Relaxed structures: Y2Pd3CuGa4

One point defect at a time was put into Y2Pd3CuGa4: Ga vacancy (site 1 of 3); Y-on-Pd antisite (4-fold site). The perfect cell has 30 atoms. Its lattice was held, and the atoms relaxed.

A neutral Ga vacancy (site 1 of 3) in Y2Pd3CuGa4 (P-4m2), 30-atom cell, relaxed in r2SCAN:
{"group": "C222", "cell": {"a": 5.82, "b": 17.459, "c": 10.65}, "sites": [["Cu", "2a", 0, 0, 0], ["Cu", "4g", 0, 0.3385, 0], ["Ga", "2c", 0, 0.5, 0.5], ["Ga", "4h", 0, 0.1716, 0.5], ["Ga", "4h", 0, 0.3364, 0.5], ["Ga", "4k", 0.25, 0.25, 0.8782], ["Ga", "8l", 0.2474, 0.0805, 0.1399], ["Pd", "2b", 0, 0.5, 0], ["Pd", "4g", 0, 0.1605, 0], ["Pd", "4k", 0.25, 0.25, 0.6437], ["Pd", "8l", 0.2127, 0.0738, 0.3756], ["Y", "4k", 0.25, 0.25, 0.2422], ["Y", "8l", 0.2396, 0.4146, 0.7474]]}

A neutral Ga vacancy (site 1 of 3) in Y2Pd3CuGa4 (P-4m2), 30-atom cell, relaxed in PBEsol:
{"group": "C222", "cell": {"a": 5.756, "b": 17.269, "c": 10.665}, "sites": [["Cu", "2a", 0, 0, 0], ["Cu", "4g", 0, 0.3416, 0], ["Ga", "2c", 0, 0.5, 0.5], ["Ga", "4h", 0, 0.1751, 0.5], ["Ga", "4h", 0, 0.338, 0.5], ["Ga", "4k", 0.25, 0.25, 0.8811], ["Ga", "8l", 0.2451, 0.0791, 0.1472], ["Pd", "2b", 0, 0.5, 0], ["Pd", "4g", 0, 0.1575, 0], ["Pd", "4k", 0.25, 0.25, 0.6471], ["Pd", "8l", 0.1858, 0.0662, 0.3846], ["Y", "4k", 0.25, 0.25, 0.2386], ["Y", "8l", 0.2354, 0.4131, 0.7468]]}

A neutral Y-on-Pd antisite (4-fold site) in Y2Pd3CuGa4 (P-4m2), 30-atom cell, relaxed in r2SCAN:
{"group": "C222", "cell": {"a": 5.82, "b": 17.459, "c": 10.65}, "sites": [["Cu", "2b", 0, 0.5, 0], ["Cu", "4g", 0, 0.162, 0], ["Ga", "2c", 0, 0.5, 0.5], ["Ga", "2d", 0, 0, 0.5], ["Ga", "4h", 0, 0.1756, 0.5], ["Ga", "4h", 0, 0.3248, 0.5], ["Ga", "4k", 0.25, 0.25, 0.1143], ["Ga", "8l", 0.226, 0.4136, 0.846], ["Pd", "4g", 0, 0.3428, 0], ["Pd", "4k", 0.25, 0.25, 0.3465], ["Pd", "8l", 0.2483, 0.4119, 0.6219], ["Y", "2a", 0, 0, 0], ["Y", "4k", 0.25, 0.25, 0.7639], ["Y", "8l", 0.2438, 0.0868, 0.267]]}

A neutral Y-on-Pd antisite (4-fold site) in Y2Pd3CuGa4 (P-4m2), 30-atom cell, relaxed in PBEsol:
{"group": "C222", "cell": {"a": 5.756, "b": 17.269, "c": 10.665}, "sites": [["Cu", "2b", 0, 0.5, 0], ["Cu", "4g", 0, 0.1622, 0], ["Ga", "2c", 0, 0.5, 0.5], ["Ga", "2d", 0, 0, 0.5], ["Ga", "4h", 0, 0.1751, 0.5], ["Ga", "4h", 0, 0.3252, 0.5], ["Ga", "4k", 0.25, 0.25, 0.1159], ["Ga", "8l", 0.2255, 0.4138, 0.8466], ["Pd", "4g", 0, 0.3426, 0], ["Pd", "4k", 0.25, 0.25, 0.3462], ["Pd", "8l", 0.2485, 0.4121, 0.624], ["Y", "2a", 0, 0, 0], ["Y", "4k", 0.25, 0.25, 0.7639], ["Y", "8l", 0.2432, 0.0864, 0.267]]}
